Relaxed structures: Rb2LiAlH6

In Rb2LiAlH6, one Rb atom in 8 was replaced by K, Cs or Ba. All runs used one cell of 40 atoms, in which the atoms and the lattice relaxed.

Rb2LiAlH6 (Fm-3m), relaxed in r2SCAN (our DFT code):
{"group": "Fm-3m", "cell": {"a": 8.068}, "sites": [["Al", "4b", 0, 0, 0.5], ["H", "24e", 0, 0, 0.2782], ["Li", "4a", 0, 0, 0], ["Rb", "8c", 0.25, 0.25, 0.25]]}

K substituting for Rb in Rb2LiAlH6 (Fm-3m), 1 in 8, relaxed in r2SCAN (our DFT code):
{"group": "P-43m", "cell": {"a": 8.04}, "sites": [["Al", "4e", 0.2473, 0.2473, 0.7527], ["H", "12i", 0.0243, 0.246, 0.754], ["H", "12i", 0.2472, 0.2472, 0.531], ["K", "1a", 0, 0, 0], ["Li", "4e", 0.2424, 0.2424, 0.2424], ["Rb", "1b", 0.5, 0.5, 0.5], ["Rb", "3c", 0, 0.5, 0.5], ["Rb", "3d", 0, 0, 0.5]]}

K substituting for Rb in Rb2LiAlH6 (Fm-3m), 1 in 8, relaxed in PBEsol (Quantum ESPRESSO):
{"group": "P-43m", "cell": {"a": 7.94}, "sites": [["Al", "4e", 0.2479, 0.2479, 0.7521], ["H", "12i", 0.0217, 0.2471, 0.7529], ["H", "12i", 0.2481, 0.2481, 0.5261], ["K", "1a", 0, 0, 0], ["Li", "4e", 0.2461, 0.2461, 0.2461], ["Rb", "1b", 0.5, 0.5, 0.5], ["Rb", "3c", 0, 0.5, 0.5], ["Rb", "3d", 0, 0, 0.5]]}

K substituting for Rb in Rb2LiAlH6 (Fm-3m), 1 in 8, relaxed in LDA (GPAW):
{"group": "P-43m", "cell": {"a": 7.817}, "sites": [["Al", "4e", 0.2479, 0.2479, 0.7521], ["H", "12i", 0.0197, 0.247, 0.753], ["H", "12i", 0.2482, 0.2482, 0.524], ["K", "1a", 0, 0, 0], ["Li", "4e", 0.2465, 0.2465, 0.2465], ["Rb", "1b", 0.5, 0.5, 0.5], ["Rb", "3c", 0, 0.5, 0.5], ["Rb", "3d", 0, 0, 0.5]]}

K substituting for Rb in Rb2LiAlH6 (Fm-3m), 1 in 8, relaxed in HSE06 (our DFT code):
{"group": "P-43m", "cell": {"a": 8.04}, "sites": [["Al", "4e", 0.2473, 0.2473, 0.7527], ["H", "12i", 0.0236, 0.2458, 0.7542], ["H", "12i", 0.2469, 0.2469, 0.5309], ["K", "1a", 0, 0, 0], ["Li", "4e", 0.241, 0.241, 0.241], ["Rb", "1b", 0.5, 0.5, 0.5], ["Rb", "3c", 0, 0.5, 0.5], ["Rb", "3d", 0, 0, 0.5]]}

Cs substituting for Rb in Rb2LiAlH6 (Fm-3m), 1 in 8, relaxed in r2SCAN (our DFT code):
{"group": "P-43m", "cell": {"a": 8.134}, "sites": [["Al", "4e", 0.2542, 0.2542, 0.7458], ["Cs", "1a", 0, 0, 0], ["H", "12i", 0.0357, 0.256, 0.744], ["H", "12i", 0.2548, 0.2548, 0.5241], ["Li", "4e", 0.2635, 0.2635, 0.2635], ["Rb", "1b", 0.5, 0.5, 0.5], ["Rb", "3c", 0, 0.5, 0.5], ["Rb", "3d", 0, 0, 0.5]]}

Cs substituting for Rb in Rb2LiAlH6 (Fm-3m), 1 in 8, relaxed in PBEsol (Quantum ESPRESSO):
{"group": "P-43m", "cell": {"a": 8.018}, "sites": [["Al", "4e", 0.2532, 0.2532, 0.7468], ["Cs", "1a", 0, 0, 0], ["H", "12i", 0.0294, 0.2542, 0.7458], ["H", "12i", 0.2531, 0.2531, 0.5221], ["Li", "4e", 0.2565, 0.2565, 0.2565], ["Rb", "1b", 0.5, 0.5, 0.5], ["Rb", "3c", 0, 0.5, 0.5], ["Rb", "3d", 0, 0, 0.5]]}

Cs substituting for Rb in Rb2LiAlH6 (Fm-3m), 1 in 8, relaxed in LDA (GPAW):
{"group": "P-43m", "cell": {"a": 7.9}, "sites": [["Al", "4e", 0.2533, 0.2533, 0.7467], ["Cs", "1a", 0, 0, 0], ["H", "12i", 0.0274, 0.2544, 0.7456], ["H", "12i", 0.253, 0.253, 0.5202], ["Li", "4e", 0.2559, 0.2559, 0.2559], ["Rb", "1b", 0.5, 0.5, 0.5], ["Rb", "3c", 0, 0.5, 0.5], ["Rb", "3d", 0, 0, 0.5]]}

Cs substituting for Rb in Rb2LiAlH6 (Fm-3m), 1 in 8, relaxed in HSE06 (our DFT code):
{"group": "P-43m", "cell": {"a": 8.136}, "sites": [["Al", "4e", 0.2543, 0.2543, 0.7457], ["Cs", "1a", 0, 0, 0], ["H", "12i", 0.036, 0.2563, 0.7437], ["H", "12i", 0.2553, 0.2553, 0.5233], ["Li", "4e", 0.2662, 0.2662, 0.2662], ["Rb", "1b", 0.5, 0.5, 0.5], ["Rb", "3c", 0, 0.5, 0.5], ["Rb", "3d", 0, 0, 0.5]]}

Ba substituting for Rb in Rb2LiAlH6 (Fm-3m), 1 in 8, spin-polarized, relaxed in r2SCAN (our DFT code):
{"group": "P-43m", "cell": {"a": 8.123}, "sites": [["Al", "4e", 0.2485, 0.2485, 0.7515], ["Ba", "1a", 0, 0, 0], ["H", "12i", 0.0235, 0.2412, 0.7588], ["H", "12i", 0.2469, 0.2469, 0.5319], ["Li", "4e", 0.251, 0.251, 0.251], ["Rb", "1b", 0.5, 0.5, 0.5], ["Rb", "3c", 0, 0.5, 0.5], ["Rb", "3d", 0, 0, 0.5]]}

Ba substituting for Rb in Rb2LiAlH6 (Fm-3m), 1 in 8, spin-polarized, relaxed in PBEsol (Quantum ESPRESSO):
{"group": "P-43m", "cell": {"a": 8.021}, "sites": [["Al", "4e", 0.2487, 0.2487, 0.7513], ["Ba", "1a", 0, 0, 0], ["H", "12i", 0.0201, 0.2411, 0.7589], ["H", "12i", 0.2472, 0.2472, 0.5276], ["Li", "4e", 0.2517, 0.2517, 0.2517], ["Rb", "1b", 0.5, 0.5, 0.5], ["Rb", "3c", 0, 0.5, 0.5], ["Rb", "3d", 0, 0, 0.5]]}

Ba substituting for Rb in Rb2LiAlH6 (Fm-3m), 1 in 8, spin-polarized, relaxed in LDA (GPAW):
{"group": "P-43m", "cell": {"a": 7.903}, "sites": [["Al", "4e", 0.2495, 0.2495, 0.7505], ["Ba", "1a", 0, 0, 0], ["H", "12i", 0.019, 0.2422, 0.7578], ["H", "12i", 0.248, 0.248, 0.5246], ["Li", "4e", 0.2532, 0.2532, 0.2532], ["Rb", "1b", 0.5, 0.5, 0.5], ["Rb", "3c", 0, 0.5, 0.5], ["Rb", "3d", 0, 0, 0.5]]}

Ba substituting for Rb in Rb2LiAlH6 (Fm-3m), 1 in 8, spin-polarized, relaxed in HSE06 (VASP):
{"group": "P-43m", "cell": {"a": 8.116}, "sites": [["Al", "4e", 0.2483, 0.2483, 0.7517], ["Ba", "1a", 0, 0, 0], ["H", "12i", 0.0225, 0.2408, 0.7592], ["H", "12i", 0.2464, 0.2464, 0.5319], ["Li", "4e", 0.2496, 0.2496, 0.2496], ["Rb", "1b", 0.5, 0.5, 0.5], ["Rb", "3c", 0, 0.5, 0.5], ["Rb", "3d", 0, 0, 0.5]]}
